Relaxed structures: Ag9Ga2Sn

In Ag9Ga2Sn, one Ag atom in 18 (site 2 of 4) was replaced by Pd or Cd. All runs used one cell of 24 atoms, in which the atoms and the lattice relaxed.

Ag9Ga2Sn (P4/mmm), relaxed in r2SCAN (VASP):
{"group": "P4/mmm", "cell": {"a": 4.125, "c": 12.42}, "sites": [["Ag", "1a", 0, 0, 0], ["Ag", "2e", 0, 0.5, 0.5], ["Ag", "2g", 0, 0, 0.3381], ["Ag", "4i", 0, 0.5, 0.1762], ["Ga", "2h", 0.5, 0.5, 0.3371], ["Sn", "1c", 0.5, 0.5, 0]]}

Ag9Ga2Sn (P4/mmm), relaxed in PBEsol (GPAW):
{"group": "P4/mmm", "cell": {"a": 4.076, "c": 12.268}, "sites": [["Ag", "1a", 0, 0, 0], ["Ag", "2e", 0, 0.5, 0.5], ["Ag", "2g", 0, 0, 0.338], ["Ag", "4i", 0, 0.5, 0.1758], ["Ga", "2h", 0.5, 0.5, 0.3371], ["Sn", "1c", 0.5, 0.5, 0]]}

Ag9Ga2Sn (P4/mmm), relaxed in TM (VASP):
{"group": "P4/mmm", "cell": {"a": 4.087, "c": 12.24}, "sites": [["Ag", "1a", 0, 0, 0], ["Ag", "2e", 0, 0.5, 0.5], ["Ag", "2g", 0, 0, 0.3377], ["Ag", "4i", 0, 0.5, 0.1751], ["Ga", "2h", 0.5, 0.5, 0.3365], ["Sn", "1c", 0.5, 0.5, 0]]}

Pd substituting for Ag (site 2 of 4) in Ag9Ga2Sn (P4/mmm), 1 in 18, relaxed in r2SCAN (VASP):
{"group": "Fmmm", "cell": {"a": 8.243, "b": 8.369, "c": 24.275}, "sites": [["Ag", "4b", 0, 0, 0.5], ["Ag", "8c", 0, 0.25, 0.25], ["Ag", "8e", 0.25, 0.25, 0], ["Ag", "8i", 0, 0, 0.1617], ["Ag", "8i", 0, 0, 0.3404], ["Ag", "16j", 0.25, 0.25, 0.1616], ["Ag", "16m", 0, 0.2489, 0.4196], ["Ga", "16n", 0.2372, 0, 0.0779], ["Pd", "4a", 0, 0, 0], ["Sn", "8d", 0.25, 0, 0.25]]}

Pd substituting for Ag (site 2 of 4) in Ag9Ga2Sn (P4/mmm), 1 in 18, relaxed in PBEsol (GPAW):
{"group": "Fmmm", "cell": {"a": 8.155, "b": 8.269, "c": 23.991}, "sites": [["Ag", "4b", 0, 0, 0.5], ["Ag", "8c", 0, 0.25, 0.25], ["Ag", "8e", 0.25, 0.25, 0], ["Ag", "8i", 0, 0, 0.1619], ["Ag", "8i", 0, 0, 0.3401], ["Ag", "16j", 0.25, 0.25, 0.1619], ["Ag", "16m", 0, 0.2488, 0.4195], ["Ga", "16n", 0.2385, 0, 0.0783], ["Pd", "4a", 0, 0, 0], ["Sn", "8d", 0.25, 0, 0.25]]}

Cd substituting for Ag (site 2 of 4) in Ag9Ga2Sn (P4/mmm), 1 in 18, relaxed in r2SCAN (VASP):
{"group": "Fmmm", "cell": {"a": 8.611, "b": 8.661, "c": 22.896}, "sites": [["Ag", "4b", 0, 0, 0.5], ["Ag", "8d", 0.25, 0, 0.25], ["Ag", "8e", 0.25, 0.25, 0], ["Ag", "8i", 0, 0, 0.1607], ["Ag", "8i", 0, 0, 0.3367], ["Ag", "16j", 0.25, 0.25, 0.1613], ["Ag", "16n", 0.2479, 0, 0.4192], ["Cd", "4a", 0, 0, 0], ["Ga", "16m", 0, 0.2415, 0.4167], ["Sn", "8c", 0, 0.25, 0.25]]}

Cd substituting for Ag (site 2 of 4) in Ag9Ga2Sn (P4/mmm), 1 in 18, relaxed in PBEsol (GPAW):
{"group": "Fmmm", "cell": {"a": 8.252, "b": 8.431, "c": 23.661}, "sites": [["Ag", "4b", 0, 0, 0.5], ["Ag", "8d", 0.25, 0, 0.25], ["Ag", "8e", 0.25, 0.25, 0], ["Ag", "8i", 0, 0, 0.1619], ["Ag", "8i", 0, 0, 0.3365], ["Ag", "16j", 0.25, 0.25, 0.1616], ["Ag", "16n", 0.2495, 0, 0.4189], ["Cd", "4a", 0, 0, 0], ["Ga", "16m", 0, 0.2422, 0.4168], ["Sn", "8c", 0, 0.25, 0.25]]}
